Crystal record: Pd14BiPbAs4 (Cmmm)

Pd14BiPbAs4 was built from Pd7BiAs2 (I4/mmm) by replacing 50% of the Bi by Pb in an ordered pattern.

Method
The geometry is from PBEsol (VASP, 450 eV cutoff) under symmetry constraints. Single-point runs followed with the hybrid HSE06 (VASP). Values from the machine-learned potential MACE-MPA-0 and r2SCAN (VASP) follow a separate relaxation.

Computing times, on virtual CPUs of a shared Intel Xeon server
Method | k-points | One run
PBEsol (VASP) | 6×6×6 | 3.1 min on 8 CPUs
r2SCAN (VASP) | 6×6×6 | 3.7 min on 16 CPUs
MS-B86bl (VASP) | 6×6×6 | 3.4 min on 12 CPUs
HSE06 (VASP) | 6×6×6 | 4.8 h on 16 CPUs
MACE-MPA-0 | n/a | under 1 s on 1 CPU
One run is the wall time to compute the 20-atom cell from scratch, at fixed geometry with those k-points, plus any analysis of its bands, orbitals and charges, which differs between methods. HSE06 (VASP) takes its exact exchange from every second k-point along each axis.

HSE06 tends to make a metal's bands too wide and its moments too large, so a GGA is often nearer to measurement. The density of states is a broadened average over interpolated bands, and can be 20% or more from the value at the Fermi level itself.

Structure
data_Pd14BiPbAs4
_symmetry_space_group_name_H-M 'Cmmm'
_symmetry_Int_Tables_number 65
_cell_length_a 5.731
_cell_length_b 20.063
_cell_length_c 5.75
_cell_angle_alpha 90
_cell_angle_beta 90
_cell_angle_gamma 90
loop_
_atom_site_label
_atom_site_fract_x
_atom_site_fract_y
_atom_site_fract_z
As1 0 0.1742 0
As2 0 0.3257 0.5
Pd1 0 0 0
Pd2 0 0.5 0.5
Pd3 0.25 0.25 0.2499
Pd4 0.2507 0.1043 0.2494
Pb1 0 0.5 0
Bi1 0 0 0.5

Stability
At 0 K, MACE-MPA-0 finds no imaginary vibration in a supercell of 80 atoms.

Properties
Property | Method and value
Formation energy (eV/atom) | PBEsol gives −0.338, MACE-MPA-0 gives −0.341, r2SCAN gives −0.351
Volume per atom (Å³) | PBEsol gives 16.53, MACE-MPA-0 gives 17.42, r2SCAN gives 16.97
Bulk modulus (GPa) | MACE-MPA-0 gives 116
Density of states within 0.4 eV of E_F (states/eV per atom) | PBEsol gives 0.49, HSE06 gives 0.34, r2SCAN gives 0.44

It has no band gap in PBEsol, and the states at the Fermi level are mainly Pd d. It has none in HSE06 either.